Mg3CdZn4O8 (P3m1)

Mg3CdZn4O8 was modelled from CdZnO2 (P3m1; itself made from ZnO by substitution) by replacing 75% of the Cd by Mg in an ordered pattern.

PBEsol: plane-wave DFT (VASP), gave the structure
MACE-MPA-0+D3(BJ): machine-learned potential, relaxed for itself

Computing times, on virtual CPUs of a shared server
Method | k-points | One run
PBEsol (VASP) | 5×4×4 | 4.4 min on 1 CPU
MACE-MPA-0+D3(BJ) | n/a | under 1 s on 1 CPU
One run is the wall time to compute the 16-atom cell from scratch, at fixed geometry with those k-points, plus any analysis of its bands, orbitals and charges, which differs between methods.

data_Mg3CdZn4O8
_symmetry_space_group_name_H-M 'P3m1'
_symmetry_Int_Tables_number 156
_cell_length_a 6.61
_cell_length_b 6.61
_cell_length_c 5.22
_cell_angle_alpha 90
_cell_angle_beta 90
_cell_angle_gamma 120
loop_
_atom_site_label
_atom_site_fract_x
_atom_site_fract_y
_atom_site_fract_z
O1 0.1797 0.3595 0.8761
O2 0.6667 0.3333 0.883
O3 0.5013 0.0026 0.3767
O4 0 0 0.4216
Zn1 0.1706 0.3413 0.4993
Zn2 0.6667 0.3333 0.5011
Mg1 0.5011 0.0022 0.9948
Cd1 0 0 0.996

Mg has 4 O at 1.95 to 1.99 Å; Zn has 4 O at 1.97 to 2.00 Å; Cd has 4 O at 2.15 to 2.22 Å.

Property | PBEsol | MACE-MPA-0+D3(BJ)
Band gap (eV) | 1.27 | n/a
Formation energy (eV/atom) | −1.881 | −1.988
Volume per atom (Å³) | 12.34 | 12.49
Bulk modulus (GPa) | n/a | 125
Harmonic-mean electron mass (m_e) | 0.211 | n/a
Harmonic-mean hole mass (m_e) | 0.64 | n/a

In PBEsol the gap is direct in this ordered cell; the valence edge is mainly O p; the conduction edge is mainly O s and Zn s.

At 0 K, MACE-MPA-0+D3(BJ) finds no imaginary vibration in a supercell of 32 atoms.